Ta2WCo5 (Pmmm)

The starting structure is that of TaCo3 (Pm-3m), with 1/6 of the Co replaced by W in one ordered arrangement.

Method
We optimised the atoms and lattice with plane-wave r2SCAN in VASP, keeping the symmetry. For comparison we relaxed it with PBEsol (Quantum ESPRESSO) and the machine-learned potential SevenNet-0.

Computing times, on virtual CPUs of a shared Intel Xeon server
Method | k-points | One run
r2SCAN (VASP) | 10×10×5 | not given
r2SCAN (GPAW) | 10×10×5 | 14 min on 8 CPUs
PBEsol (Quantum ESPRESSO) | 10×10×5 | not given
rMS-RPBEl (VASP) | 10×10×5 | not given
SevenNet-0 | n/a | under 1 s on 1 CPU
One run is the wall time to compute the 8-atom cell from scratch, at fixed geometry with those k-points, plus any analysis of its bands, orbitals and charges, which differs between methods.

The properties listed below are for a state with no moment on Co. The density of states is a broadened average over interpolated bands, and can be 20% or more from the value at the Fermi level itself.

Structure
Orthorhombic, Pmmm (No. 47), with a = 3.620 Å, b = 3.650 Å, c = 7.600 Å
Co 2t (1/2, 1/2, 0.261), 1b (1/2, 0, 0), 1d (1/2, 0, 1/2), 1g (0, 1/2, 1/2)
Ta 2q (0, 0, 0.268)
W 1e (0, 1/2, 0)

Stability
At 0 K, SevenNet-0 finds it unstable, with imaginary vibration in a supercell of 32 atoms (down to 40i cm⁻¹). In r2SCAN it is unstable against its elements.

Properties
Method | Formation energy (eV/atom) | Volume per atom (Å³) | Bulk modulus (GPa) | Density of states at E_F (states/eV per atom)
r2SCAN | 0.032 | 12.55 | n/a | 0.86
PBEsol | −0.123 | 12.36 | n/a | 0.98
SevenNet-0 | −0.181 | 12.84 | 221 | n/a

It has no band gap in r2SCAN, and the states at the Fermi level are mainly Co d. The force field EAM has no result, as it relaxes the crystal to another structure.